Relaxed structures: Ca3Cu2Ga9

The amount of Si in Ca3Cu2Ga9 was varied, by putting it in place of one Ga atom (6-fold site) in cells of 56, 28 and 14 atoms. In each cell the atoms and the lattice relaxed.

Ca3Cu2Ga9 (Immm), relaxed in PBEsol:
{"group": "Immm", "cell": {"a": 4.239, "b": 9.502, "c": 12.351}, "sites": [["Ca", "2a", 0, 0, 0], ["Ca", "4i", 0, 0, 0.3034], ["Cu", "4h", 0, 0.1937, 0.5], ["Ga", "2d", 0, 0.5, 0], ["Ga", "8l", 0, 0.2823, 0.1373], ["Ga", "8l", 0, 0.3654, 0.3447]]}

Ca3Cu2Ga9 (Immm), relaxed in HISS:
{"group": "Immm", "cell": {"a": 4.283, "b": 9.538, "c": 12.544}, "sites": [["Ca", "2a", 0, 0, 0], ["Ca", "4i", 0, 0, 0.3021], ["Cu", "4h", 0, 0.1892, 0.5], ["Ga", "2d", 0, 0.5, 0], ["Ga", "8l", 0, 0.2818, 0.1396], ["Ga", "8l", 0, 0.3649, 0.3445]]}

Ca3Cu2Ga9 (Immm), relaxed in HSE06:
{"group": "Immm", "cell": {"a": 4.307, "b": 9.588, "c": 12.585}, "sites": [["Ca", "2a", 0, 0, 0], ["Ca", "4i", 0, 0, 0.302], ["Cu", "4h", 0, 0.1894, 0.5], ["Ga", "2d", 0, 0.5, 0], ["Ga", "8l", 0, 0.282, 0.1394], ["Ga", "8l", 0, 0.3649, 0.3452]]}

Si substituting for Ga (6-fold site) in Ca3Cu2Ga9 (Immm), 2.78% Si, relaxed in r2SCAN:
56
Lattice="6.3779 -4.794 -6.2257 -6.3797 4.8066 -6.2374 4.2313 9.5723 -0.0092" pbc="T T T"
Ga -0.009 2.723 -10.758
Ga 4.223 6.887 -10.761
Ga 2.113 1.287 -10.523
Ga 2.096 8.305 -10.525
Ca 2.115 4.799 -10.045
Ca 4.246 -0.002 -8.654
Ca -0.017 9.585 -8.653
Ca 4.232 9.573 -8.659
Ga -4.256 3.492 -8.217
Ga -0.005 3.522 -8.186
Ga 4.239 3.513 -8.186
Ga -0.012 6.087 -8.192
Ga 4.232 6.081 -8.174
Ga 8.488 6.07 -8.173
Ga 2.115 2.107 -7.961
Ga -2.136 7.503 -7.956
Ga 2.114 7.497 -7.956
Ga 6.363 7.485 -7.978
Ga -2.118 2.092 -7.923
Ga 6.359 2.084 -7.944
Cu -0.027 11.464 -6.251
Cu 4.15 -1.893 -6.196
Ga 2.126 -0.005 -6.248
Ga 6.385 -0.011 -6.235
Cu -0.012 1.898 -6.239
Cu 4.238 1.893 -6.235
Cu 8.481 1.884 -6.235
Ca -2.135 4.803 -6.246
Ca 2.125 4.799 -6.236
Ca 6.36 4.8 -6.233
Cu -4.26 7.691 -6.25
Cu 0 7.697 -6.238
Cu 4.351 7.687 -6.201
Ga -2.149 9.578 -6.236
Ga 2.103 9.574 -6.237
Ga -2.129 2.097 -4.524
Ga 2.118 2.091 -4.532
Ga 6.365 2.074 -4.525
Ga -2.134 7.499 -4.523
Ga 2.123 7.504 -4.526
Si 6.362 7.485 -4.541
Ga -4.255 3.516 -4.298
Ga -0.006 3.512 -4.293
Ga 4.251 3.499 -4.278
Ga -0.002 6.078 -4.287
Ga 4.251 6.081 -4.256
Ga 8.472 6.073 -4.257
Ca -0.001 0.011 -3.806
Ca 4.246 -0.004 -3.811
Ca -0.017 9.59 -3.817
Ca 2.113 4.785 -2.429
Ga 2.123 1.275 -1.968
Ga 2.103 8.297 -1.958
Ga -0.001 2.703 -1.721
Ga 4.217 6.864 -1.691
Ca -0.007 0.004 -0.006

Si substituting for Ga (6-fold site) in Ca3Cu2Ga9 (Immm), 5.56% Si, relaxed in r2SCAN:
28
Lattice="-2.1245 4.7797 6.2179 -2.1282 -4.8079 6.2386 8.499 0.0033 -0.0023" pbc="T T T"
Ga 6.359 -1.284 1.949
Ga 2.134 -1.283 1.958
Ga 2.13 1.286 1.982
Ga 6.367 1.288 1.985
Ca -0.001 -0.021 3.832
Ca 4.25 -0.008 3.834
Ga 2.127 -2.122 4.489
Ga 6.368 -2.101 4.521
Ga 2.112 2.096 4.545
Ga 6.388 2.09 4.54
Ca 2.123 -4.793 6.232
Ca 6.367 -4.786 6.23
Ga 2.126 -0.061 6.218
Ga -2.123 -0.013 6.227
Cu -0.013 1.93 6.217
Cu 4.261 1.915 6.208
Cu 4.132 -1.958 6.259
Cu 0.118 -1.943 6.269
Ga -2.128 -2.096 7.927
Si 2.119 -2.128 7.933
Ga -2.13 2.099 7.92
Ga 2.125 2.073 7.895
Ca -0.004 -0.009 8.629
Ca 4.246 -0.011 8.63
Ga -2.125 -1.293 10.493
Ga 2.119 -1.329 10.463
Ga -2.132 1.271 10.504
Ga 2.129 1.256 10.488

Si substituting for Ga (6-fold site) in Ca3Cu2Ga9 (Immm), 5.56% Si, relaxed in PBEsol:
28
Lattice="-2.1018 4.8127 6.1235 -2.1088 -4.8469 6.1472 8.4111 0.0063 -0.0035" pbc="T T T"
Ga 2.111 -1.277 1.945
Ga 6.29 -1.284 1.951
Ga 2.106 1.286 1.978
Ga 6.301 1.284 1.975
Ca -0.001 -0.022 3.802
Ca 4.204 -0.006 3.805
Ga 2.104 -2.142 4.451
Ga 6.301 -2.112 4.51
Ga 2.093 2.109 4.515
Ga 6.323 2.115 4.493
Ca 2.101 -4.831 6.143
Ca 6.297 -4.829 6.139
Ga 2.099 -0.066 6.126
Ga -2.099 0.009 6.138
Cu -0.018 1.995 6.123
Cu 4.223 1.989 6.115
Cu 0.089 -2.017 6.173
Cu 4.108 -2.033 6.164
Ga 2.1 2.083 7.739
Ga -2.109 -2.116 7.764
Si 2.093 -2.149 7.77
Ga -2.106 2.115 7.782
Ca 0 -0.018 8.471
Ca 4.199 -0.017 8.467
Ga -2.102 -1.298 10.312
Ga 2.096 -1.331 10.281
Ga 2.111 1.249 10.306
Ga -2.114 1.261 10.327

Si substituting for Ga (6-fold site) in Ca3Cu2Ga9 (Immm), 5.56% Si, relaxed in HISS:
28
Lattice="-2.1441 4.7303 6.2744 -2.1439 -4.7434 6.2853 8.5787 -0.0002 0.0008" pbc="T T T"
Ga 2.161 -1.278 1.946
Ga 6.422 -1.277 1.933
Ga 2.157 1.288 1.968
Ga 6.423 1.29 1.973
Ca 0.002 -0.013 3.802
Ca 4.289 -0.007 3.809
Ga 2.146 -2.081 4.498
Ga 6.43 -2.072 4.504
Ga 2.13 2.068 4.532
Ga 6.445 2.056 4.541
Ca 2.145 -4.726 6.28
Ca 6.433 -4.722 6.279
Cu 0.058 -1.783 6.301
Cu 4.24 -1.797 6.293
Ga -2.14 -0.021 6.272
Ga 2.146 -0.048 6.276
Cu 0.011 1.773 6.275
Cu 4.282 1.756 6.272
Ga -2.141 -2.053 8.039
Ga -2.145 2.081 8.033
Ga 2.149 2.052 8.017
Si 2.143 -2.079 8.068
Ca 0 0 8.761
Ca 4.289 -0.008 8.765
Ga -2.145 -1.281 10.61
Ga 2.141 -1.315 10.596
Ga -2.15 1.275 10.616
Ga 2.147 1.261 10.599

Si substituting for Ga (6-fold site) in Ca3Cu2Ga9 (Immm), 5.56% Si, relaxed in HSE06:
28
Lattice="-2.1536 4.7646 6.29 -2.1538 -4.7825 6.3042 8.6172 0.0001 0.0008" pbc="T T T"
Ga 6.45 -1.285 1.939
Ga 2.168 -1.286 1.951
Ga 2.165 1.295 1.972
Ga 6.452 1.296 1.98
Ca 0.002 -0.015 3.822
Ca 4.309 -0.005 3.827
Ga 2.157 -2.099 4.514
Ga 6.459 -2.089 4.523
Ga 2.139 2.085 4.554
Ga 6.475 2.072 4.563
Ca 2.156 -4.762 6.299
Ca 6.461 -4.761 6.298
Cu 0.08 -1.826 6.323
Cu 4.238 -1.841 6.314
Ga -2.15 -0.025 6.291
Ga 2.157 -0.046 6.291
Cu 0.007 1.813 6.292
Cu 4.305 1.797 6.287
Ga -2.156 2.09 8.046
Ga 2.158 2.066 8.032
Ga -2.151 -2.075 8.055
Si 2.153 -2.101 8.076
Ca 0.001 -0.006 8.776
Ca 4.306 -0.013 8.78
Ga -2.154 -1.291 10.641
Ga 2.151 -1.328 10.621
Ga -2.159 1.28 10.646
Ga 2.157 1.264 10.63

Si substituting for Ga (6-fold site) in Ca3Cu2Ga9 (Immm), 11.1% Si, relaxed in r2SCAN:
14
Lattice="4.2095 0 0 -2.1047 4.8256 6.1511 2.1047 -4.9148 6.2197" pbc="T T T"
Ga 2.105 -1.297 1.986
Ga 2.105 1.283 2.039
Ca 4.209 -0.039 3.875
Ga 2.105 -2.182 4.508
Ga 2.105 2.115 4.576
Cu 0 2.054 6.14
Ca 2.105 -4.881 6.212
Ga 2.105 -0.12 6.187
Cu 4.209 -2.115 6.265
Si 2.105 -2.201 7.844
Ga 2.105 2.086 7.766
Ca 0 -0.041 8.511
Ga 2.105 -1.372 10.342
Ga 2.105 1.215 10.38

Si substituting for Ga (6-fold site) in Ca3Cu2Ga9 (Immm), 11.1% Si, relaxed in PBEsol:
14
Lattice="4.1816 0 0 -2.0908 4.8181 6.0883 2.0908 -4.8957 6.1473" pbc="T T T"
Ga 2.091 -1.286 1.965
Ga 2.091 1.279 2.019
Ca 4.182 -0.035 3.829
Ga 2.091 -2.165 4.485
Ga 2.091 2.114 4.527
Ca 2.091 -4.868 6.142
Ga 2.091 -0.073 6.116
Cu 0 2.033 6.083
Cu 4.182 -2.109 6.188
Si 2.091 -2.179 7.718
Ga 2.091 2.088 7.7
Ca 0 -0.047 8.416
Ga 2.091 -1.362 10.227
Ga 2.091 1.212 10.264

Si substituting for Ga (6-fold site) in Ca3Cu2Ga9 (Immm), 11.1% Si, relaxed in HISS:
14
Lattice="4.2854 0 0 -2.1427 4.6977 6.2539 2.1427 -4.7596 6.3042" pbc="T T T"
Ga 2.143 -1.283 1.947
Ga 2.143 1.286 1.996
Ca 4.285 -0.028 3.825
Ga 2.143 -2.087 4.5
Ga 2.143 2.05 4.546
Ca 2.143 -4.72 6.295
Cu 4.285 -1.829 6.315
Ga 2.143 -0.083 6.271
Cu 0 1.755 6.255
Ga 2.143 2.028 7.993
Si 2.143 -2.104 8.071
Ca 0 -0.032 8.747
Ga 2.143 -1.341 10.578
Ga 2.143 1.226 10.593

Si substituting for Ga (6-fold site) in Ca3Cu2Ga9 (Immm), 11.1% Si, relaxed in HSE06:
14
Lattice="4.2874 0 0 -2.1437 4.7664 6.2476 2.1437 -4.8429 6.3082" pbc="T T T"
Ga 2.144 -1.293 1.969
Ga 2.144 1.292 2.025
Ca 4.287 -0.034 3.864
Ga 2.144 -2.133 4.523
Ga 2.144 2.084 4.583
Cu 0 1.878 6.244
Ca 2.144 -4.8 6.301
Cu 4.287 -1.955 6.33
Ga 2.144 -0.099 6.275
Si 2.144 -2.155 8.032
Ga 2.144 2.056 7.956
Ca 0 -0.042 8.705
Ga 2.144 -1.362 10.546
Ga 2.144 1.223 10.569
